Relaxed structures: La2PtCuGe4

In La2PtCuGe4, one La atom in 8 (next to 4 Cu, 10 Ge and 1 Pt) was replaced by K or Zr. All runs used one cell of 32 atoms, in which the atoms and the lattice relaxed.

La2PtCuGe4 (C2), relaxed in r2SCAN:
{"group": "C2", "cell": {"a": 4.412, "b": 17.232, "c": 4.354, "beta": 90.02}, "sites": [["Cu", "2b", 0, 0.567, 0.5], ["Ge", "2a", 0, 0.3527, 0], ["Ge", "2a", 0, 0.6386, 0], ["Ge", "2b", 0, 0.137, 0.5], ["Ge", "2b", 0, 0.4287, 0.5], ["La", "2a", 0, 0.0009, 0], ["La", "2b", 0, 0.7855, 0.5], ["Pt", "2a", 0, 0.2092, 0]]}

La2PtCuGe4 (C2), relaxed in PBEsol:
{"group": "C2", "cell": {"a": 4.35, "b": 17.107, "c": 4.326, "beta": 90.02}, "sites": [["Cu", "2b", 0, 0.5666, 0.5], ["Ge", "2a", 0, 0.3534, 0], ["Ge", "2a", 0, 0.6381, 0], ["Ge", "2b", 0, 0.1368, 0.5], ["Ge", "2b", 0, 0.4287, 0.5], ["La", "2a", 0, 0.0006, 0], ["La", "2b", 0, 0.7855, 0.5], ["Pt", "2a", 0, 0.21, 0]]}

La2PtCuGe4 (C2), relaxed in HSE06:
{"group": "C2", "cell": {"a": 4.388, "b": 17.35, "c": 4.331, "beta": 90.03}, "sites": [["Cu", "2a", 0, 0.565, 0], ["Ge", "2a", 0, 0.1378, 0], ["Ge", "2a", 0, 0.4276, 0], ["Ge", "2b", 0, 0.3519, 0.5], ["Ge", "2b", 0, 0.6395, 0.5], ["La", "2a", 0, 0.7866, 0], ["La", "2b", 0, 0.0016, 0.5], ["Pt", "2b", 0, 0.2095, 0.5]]}

K substituting for La (next to 4 Cu, 10 Ge and 1 Pt) in La2PtCuGe4 (C2), 1 in 8, relaxed in r2SCAN:
32
Lattice="-0.0014 8.8002 0 -8.7086 -4.3987 0 4.3543 2.1994 8.6752" pbc="T T T"
La -4.331 0 0.034
La -4.379 4.401 0.034
La -0.001 4.4 0.027
Cu -6.527 -2.192 1.161
Cu -6.526 2.194 1.166
Cu -2.184 2.208 1.166
Cu -2.183 6.593 1.161
Ge -4.354 -2.199 2.402
Ge -6.541 -0.005 2.402
Ge -2.167 -0.006 2.379
Ge -4.355 2.201 2.409
Ge 0.008 2.196 2.38
Ge -6.543 4.407 2.379
Ge -2.169 4.407 2.402
Ge -0.009 6.604 2.38
Pt -4.356 -0.006 3.644
Pt -4.354 4.407 3.644
Pt 0 0 3.657
Pt -0.001 4.4 3.658
La -2.159 2.193 4.94
La 2.158 6.607 4.94
La 2.184 2.192 4.956
La -2.185 6.609 4.956
Ge 0 0 6.124
Ge -4.358 0.086 6.106
Ge -4.352 4.316 6.106
Ge -0.001 4.4 6.121
Ge -2.158 0.027 7.437
Ge -2.159 4.374 7.436
Ge 2.157 4.426 7.436
Ge 2.157 8.773 7.437
K -4.354 -2.199 8.596

K substituting for La (next to 4 Cu, 10 Ge and 1 Pt) in La2PtCuGe4 (C2), 1 in 8, relaxed in PBEsol:
32
Lattice="-0.001 8.6795 0 -8.6711 -4.3388 0 4.3356 2.1694 8.6031" pbc="T T T"
La -4.317 0 0.033
La -4.355 4.34 0.033
La 0 4.34 0.031
Cu -6.497 -2.159 1.145
Cu -2.175 6.5 1.145
Cu -6.495 2.16 1.15
Cu -2.177 2.18 1.15
Ge 0.007 2.164 2.35
Ge -0.008 6.515 2.35
Ge -4.336 -2.169 2.371
Ge -6.511 -0.005 2.382
Ge -2.158 -0.005 2.356
Ge -4.336 2.17 2.38
Ge -6.514 4.346 2.356
Ge -2.161 4.345 2.382
Pt -4.335 -0.006 3.626
Pt 0 0 3.639
Pt -4.337 4.347 3.626
Pt 0 4.34 3.637
La -2.145 2.163 4.893
La 2.172 2.162 4.908
La -2.173 6.518 4.908
La 2.144 6.516 4.893
Ge 0 0 6.087
Ge -4.338 0.101 6.068
Ge -4.334 4.24 6.068
Ge 0 4.34 6.083
Ge -2.151 0.03 7.375
Ge -2.153 4.311 7.374
Ge 2.152 4.369 7.374
Ge 2.15 8.65 7.375
K -4.336 -2.169 8.523

K substituting for La (next to 4 Cu, 10 Ge and 1 Pt) in La2PtCuGe4 (C2), 1 in 8, relaxed in HSE06:
32
Lattice="-0.002 8.7496 0 -8.6679 -4.3728 0 4.3339 2.1864 8.7501" pbc="T T T"
La -0.001 4.375 0.045
La -4.311 0 0.053
La -4.359 4.377 0.053
Cu -6.499 -2.181 1.13
Cu -6.501 2.184 1.139
Cu -2.169 2.193 1.139
Cu -2.171 6.558 1.13
Ge -4.334 -2.186 2.441
Ge -6.515 -0.008 2.439
Ge -2.16 -0.008 2.418
Ge -4.335 2.188 2.445
Ge 0.011 2.186 2.418
Ge -6.51 4.385 2.418
Ge -2.155 4.384 2.439
Ge -0.013 6.564 2.418
Pt -4.34 -0.004 3.681
Pt 0 0 3.697
Pt -4.329 4.38 3.681
Pt -0.001 4.375 3.7
La -2.147 2.178 4.998
La 2.172 2.176 5.017
La -2.174 6.573 5.017
La 2.145 6.571 4.998
Ge -4.34 0.087 6.145
Ge -4.329 4.29 6.145
Ge 0 0 6.163
Ge -0.001 4.375 6.16
Ge -2.148 0.028 7.478
Ge -2.147 4.348 7.48
Ge 2.145 4.401 7.48
Ge 2.146 8.722 7.478
K -4.334 -2.186 8.68

Zr substituting for La (next to 4 Cu, 10 Ge and 1 Pt) in La2PtCuGe4 (C2), 1 in 8, relaxed in r2SCAN:
32
Lattice="0.0018 8.7612 0 -8.6864 -4.3824 0 4.3432 2.1912 8.5535" pbc="T T T"
Zr 0 0 0.263
Cu -6.552 -2.235 1.125
Cu -6.54 2.228 1.127
Cu -2.144 2.15 1.127
Cu -2.133 6.614 1.125
Ge -4.343 -2.191 2.328
Ge -6.506 -0.001 2.315
Ge -2.141 0.002 2.332
Ge -6.544 4.377 2.332
Ge -2.179 4.38 2.315
Ge -4.342 2.189 2.35
Ge -0.006 2.163 2.357
Ge 0.008 6.598 2.357
Pt -4.335 -0.01 3.567
Pt 0 0 3.599
Pt -4.35 4.389 3.567
Pt 0.001 4.381 3.555
La -2.187 2.197 4.904
La 2.179 2.199 4.884
La -2.178 6.562 4.884
La 2.189 6.564 4.904
Ge -4.336 -0.024 6.047
Ge -4.349 4.403 6.047
Ge 0.001 4.381 6.042
Ge 0 0 6.065
Ge -2.212 -0.061 7.336
Ge 2.21 4.326 7.333
Ge -2.208 4.436 7.333
Ge 2.214 8.822 7.336
La -4.342 2.189 8.548
La -0.029 2.193 8.543
La 0.03 6.568 8.543

Zr substituting for La (next to 4 Cu, 10 Ge and 1 Pt) in La2PtCuGe4 (C2), 1 in 8, relaxed in PBEsol:
32
Lattice="0.0008 8.6187 0 -8.6435 -4.3102 0 4.3218 2.1551 8.4937" pbc="T T T"
Zr 0 0 0.114
Cu -6.518 -2.194 1.117
Cu -2.138 2.118 1.115
Cu -6.504 2.191 1.115
Cu -2.125 6.502 1.117
Ge -4.322 -2.155 2.307
Ge -6.475 0.001 2.304
Ge -2.134 0.002 2.316
Ge -0.01 2.127 2.319
Ge -4.321 2.154 2.332
Ge -6.509 4.307 2.316
Ge -2.168 4.308 2.304
Ge 0.011 6.492 2.319
Pt -4.317 -0.01 3.571
Pt 0 0 3.586
Pt -4.325 4.318 3.571
Pt 0 4.309 3.55
La 2.158 2.161 4.847
La -2.158 6.458 4.847
La -2.182 2.159 4.875
La 2.183 6.459 4.875
Ge -4.317 -0.062 6.033
Ge 0 0 6.033
Ge 0 4.309 6.01
Ge -4.326 4.371 6.033
Ge -2.191 -0.056 7.289
Ge 2.187 4.258 7.284
Ge -2.186 4.36 7.284
Ge 2.192 8.675 7.289
La -4.321 2.154 8.486
La -0.027 2.157 8.487
La 0.027 6.462 8.487

Zr substituting for La (next to 4 Cu, 10 Ge and 1 Pt) in La2PtCuGe4 (C2), 1 in 8, relaxed in HSE06:
32
Lattice="0.003 8.7176 0 -8.6546 -4.3618 0 4.3273 2.1809 8.6009" pbc="T T T"
Zr 0 0 0.305
Cu -6.529 -2.227 1.101
Cu -2.133 2.137 1.103
Cu -6.518 2.219 1.103
Cu -2.123 6.583 1.101
Ge -6.48 -0.002 2.341
Ge -2.172 4.357 2.341
Ge -4.327 -2.181 2.35
Ge -2.134 0.001 2.368
Ge -4.326 2.178 2.371
Ge -0.004 2.153 2.387
Ge -6.518 4.355 2.368
Ge 0.007 6.564 2.387
Pt -4.317 -0.011 3.587
Pt 0 0 3.629
Pt -4.334 4.366 3.587
Pt 0.002 4.359 3.576
La -2.176 2.187 4.945
La 2.171 2.19 4.921
La -2.168 6.528 4.921
La 2.179 6.53 4.945
Ge -4.318 -0.013 6.061
Ge 0 0 6.092
Ge -4.334 4.369 6.061
Ge 0.002 4.359 6.065
Ge -2.203 -0.062 7.36
Ge 2.206 4.303 7.356
Ge -2.203 4.415 7.356
Ge 2.206 8.78 7.36
La -4.326 2.178 8.599
La -0.032 2.182 8.599
La 0.035 6.535 8.599
